Relaxed structures: In2S3

In a sheet of In2S3, one S atom in 12 (site 3 of 3) was replaced by Cl, As or Br. All runs used one cell of 20 atoms, in which the atoms and the in-plane lattice relaxed.

A sheet of In2S3, relaxed in r2SCAN:
20
Lattice="-3.9432 6.4181 0 -3.9432 -6.4181 0 0 0 20.2399" pbc="T T F"
S -5.915 1.099 6.565
S -1.972 1.099 6.565
S -3.943 -2.406 7.288
S -3.943 4.012 7.288
In -3.943 -0.004 7.571
In -3.943 6.414 7.571
In -5.915 2.891 8.523
In -1.972 2.891 8.523
S -3.943 -5.039 9.69
S -3.943 1.379 9.69
S -5.915 -1.83 10.55
S -1.972 -1.83 10.55
In -3.943 -0.318 11.717
In -3.943 6.1 11.717
In -5.915 3.205 12.669
In -1.972 3.205 12.669
S -5.915 0.803 12.952
S -1.972 0.803 12.952
S -3.943 -2.11 13.675
S -3.943 4.308 13.675

A sheet of In2S3, relaxed in r2SCAN+D4:
20
Lattice="-3.9295 6.4017 0 -3.9295 -6.4017 0 0 0 20.2399" pbc="T T F"
S -5.894 1.092 6.579
S -1.965 1.092 6.579
S -3.929 -2.402 7.287
S -3.929 4 7.287
In -3.929 -0.008 7.593
In -3.929 6.394 7.593
In -5.894 2.884 8.526
In -1.965 2.884 8.526
S -3.929 -5.017 9.703
S -3.929 1.384 9.703
S -5.894 -1.816 10.537
S -1.965 -1.816 10.537
In -3.929 -0.317 11.714
In -3.929 6.085 11.714
In -5.894 3.193 12.647
In -1.965 3.193 12.647
S -5.894 0.799 12.953
S -1.965 0.799 12.953
S -3.929 -2.109 13.661
S -3.929 4.293 13.661

Cl substituting for S (site 3 of 3) in a sheet of In2S3, 1 in 12, spin-polarized, relaxed in r2SCAN:
20
Lattice="-3.9789 6.475 0 -3.9789 -6.475 0 0 0 20.2399" pbc="T T F"
S -5.967 1.152 6.54
S -1.991 1.152 6.54
S -3.979 -2.369 7.311
S -3.979 4.135 7.289
In -3.979 -6.412 7.542
In -3.979 0.047 7.522
In -5.958 2.957 8.486
In -2 2.957 8.486
S -3.979 1.463 9.643
S -3.979 -5.082 9.694
S -5.951 -1.892 10.609
S -2.006 -1.892 10.609
In -3.979 -0.22 11.601
In -3.979 6.165 11.688
In -5.86 3.159 12.633
In -2.098 3.159 12.633
S -5.987 0.79 12.997
S -1.97 0.79 12.997
S -3.979 4.329 13.714
Cl -3.979 -2.45 13.865

Cl substituting for S (site 3 of 3) in a sheet of In2S3, 1 in 12, spin-polarized, relaxed in PBEsol:
20
Lattice="-3.9349 6.428 0 -3.9349 -6.428 0 0 0 20.2399" pbc="T T F"
S -5.898 1.142 6.567
S -1.972 1.142 6.567
S -3.935 -2.359 7.274
S -3.935 4.092 7.289
In -3.935 -6.372 7.598
In -3.935 0.04 7.594
In -5.905 2.938 8.49
In -1.965 2.938 8.49
S -3.935 -5.013 9.726
S -3.935 1.482 9.693
S -5.869 -1.844 10.585
S -2.001 -1.844 10.585
In -3.935 -0.222 11.612
In -3.935 6.114 11.687
In -5.782 3.111 12.561
In -2.087 3.111 12.561
S -5.912 0.761 13.023
S -1.958 0.761 13.023
S -3.935 4.292 13.685
Cl -3.935 -2.418 13.788

Cl substituting for S (site 3 of 3) in a sheet of In2S3, 1 in 12, spin-polarized, relaxed in r2SCAN+D4:
20
Lattice="-3.9561 6.4593 0 -3.9561 -6.4593 0 0 0 20.2399" pbc="T T F"
S -5.93 1.144 6.554
S -1.982 1.144 6.554
S -3.956 -2.368 7.301
S -3.956 4.124 7.286
In -3.956 -6.4 7.567
In -3.956 0.039 7.555
In -5.924 2.95 8.487
In -1.988 2.95 8.487
S -3.956 -5.06 9.711
S -3.956 1.469 9.665
S -5.913 -1.876 10.593
S -1.999 -1.876 10.593
In -3.956 -0.22 11.612
In -3.956 6.149 11.688
In -5.826 3.143 12.599
In -2.086 3.143 12.599
S -5.955 0.786 13.009
S -1.957 0.786 13.009
S -3.956 4.313 13.695
Cl -3.956 -2.431 13.836

As substituting for S (site 3 of 3) in a sheet of In2S3, 1 in 12, spin-polarized, relaxed in r2SCAN:
20
Lattice="-3.9524 6.3924 0 -3.9524 -6.3924 0 0 0 20.2399" pbc="T T F"
S -5.96 1.18 6.472
S -1.945 1.18 6.472
S -3.952 -2.331 7.24
S -3.952 4.032 7.297
In -3.952 0.085 7.384
In -3.952 -6.352 7.496
In -5.968 2.928 8.505
In -1.937 2.928 8.505
S -3.952 1.429 9.535
S -3.952 -5.046 9.648
S -5.882 -1.897 10.614
S -2.023 -1.897 10.614
In -3.952 -0.238 11.417
In -3.952 6.014 11.745
In -5.845 -3.218 12.854
In -2.059 -3.218 12.854
S -5.841 0.71 12.864
S -2.064 0.71 12.864
S -3.952 4.265 13.679
As -3.952 -2.266 14.339

As substituting for S (site 3 of 3) in a sheet of In2S3, 1 in 12, spin-polarized, relaxed in PBEsol:
20
Lattice="-3.9423 6.3403 0 -3.9423 -6.3403 0 0 0 20.2399" pbc="T T F"
S -5.937 1.125 6.533
S -1.948 1.125 6.533
S -3.942 -2.369 7.239
S -3.942 3.949 7.285
In -3.942 0.033 7.489
In 0 0 7.567
In -5.943 2.875 8.518
In -1.941 2.875 8.518
S -3.942 1.402 9.607
S -3.942 -4.995 9.689
S -5.893 -1.848 10.563
S -1.992 -1.848 10.563
In -3.942 -0.281 11.498
In -3.942 5.976 11.733
In -5.839 -3.18 12.771
In -2.046 -3.18 12.771
S -5.854 0.714 12.907
S -2.03 0.714 12.907
S -3.942 4.225 13.656
As -3.942 -1.966 14.053

As substituting for S (site 3 of 3) in a sheet of In2S3, 1 in 12, spin-polarized, relaxed in r2SCAN+D4:
20
Lattice="-3.9411 6.3726 0 -3.9411 -6.3726 0 0 0 20.2399" pbc="T T F"
S -5.943 1.169 6.488
S -1.939 1.169 6.488
S -3.941 -2.332 7.243
S -3.941 4.013 7.295
In -3.941 0.077 7.41
In -3.941 -6.339 7.519
In -5.949 2.915 8.508
In -1.933 2.915 8.508
S -3.941 1.428 9.553
S -3.941 -5.026 9.663
S -5.87 -1.883 10.599
S -2.013 -1.883 10.599
In -3.941 -0.245 11.427
In -3.941 5.998 11.739
In -5.829 -3.208 12.831
In -2.053 -3.208 12.831
S -5.827 0.708 12.869
S -2.055 0.708 12.869
S -3.941 4.249 13.668
As -3.941 -2.22 14.292

Br substituting for S (site 3 of 3) in a sheet of In2S3, 1 in 12, spin-polarized, relaxed in r2SCAN:
20
Lattice="-3.9891 6.4791 0 -3.9891 -6.4791 0 0 0 20.2399" pbc="T T F"
S -5.982 1.146 6.533
S -1.996 1.146 6.533
S -3.989 -2.376 7.306
S -3.989 4.132 7.286
In -3.989 -6.421 7.529
In -3.989 0.042 7.508
In -5.974 2.953 8.478
In -2.005 2.953 8.478
S -3.989 1.459 9.628
S -3.989 -5.09 9.68
S -5.965 -1.899 10.601
S -2.013 -1.899 10.601
In -3.989 -0.22 11.586
In -3.989 6.169 11.675
In -5.871 3.164 12.63
In -2.108 3.164 12.63
S -6.001 0.792 12.974
S -1.977 0.792 12.974
S -3.989 4.337 13.702
Br -3.989 -2.4 14.068

Br substituting for S (site 3 of 3) in a sheet of In2S3, 1 in 12, spin-polarized, relaxed in PBEsol:
20
Lattice="-3.936 6.4345 0 -3.936 -6.4345 0 0 0 20.2399" pbc="T T F"
S -5.899 1.137 6.556
S -1.973 1.137 6.556
S -3.936 -2.366 7.262
S -3.936 4.089 7.289
In -3.936 -6.385 7.585
In -3.936 0.034 7.582
In -5.911 2.933 8.48
In -1.961 2.933 8.48
S -3.936 -5.023 9.712
S -3.936 1.478 9.678
S -5.866 -1.85 10.579
S -2.006 -1.85 10.579
In -3.936 -0.222 11.6
In -3.936 6.118 11.678
In -5.779 3.113 12.555
In -2.094 3.113 12.555
S -5.911 0.762 13.009
S -1.961 0.762 13.009
S -3.936 4.3 13.678
Br -3.936 -2.353 13.977

Br substituting for S (site 3 of 3) in a sheet of In2S3, 1 in 12, spin-polarized, relaxed in r2SCAN+D4:
20
Lattice="-3.9666 6.4629 0 -3.9666 -6.4629 0 0 0 20.2399" pbc="T T F"
S -5.946 1.138 6.548
S -1.988 1.138 6.548
S -3.967 -2.376 7.296
S -3.967 4.12 7.284
In -3.967 0.033 7.543
In -3.967 -6.409 7.554
In -5.941 2.946 8.48
In -1.992 2.946 8.48
S -3.967 -5.068 9.697
S -3.967 1.465 9.651
S -5.926 -1.881 10.584
S -2.007 -1.881 10.584
In -3.967 -0.22 11.599
In -3.967 6.152 11.674
In -5.838 3.148 12.595
In -2.095 3.148 12.595
S -5.971 0.788 12.987
S -1.963 0.788 12.987
S -3.967 4.32 13.682
Br -3.967 -2.377 14.036
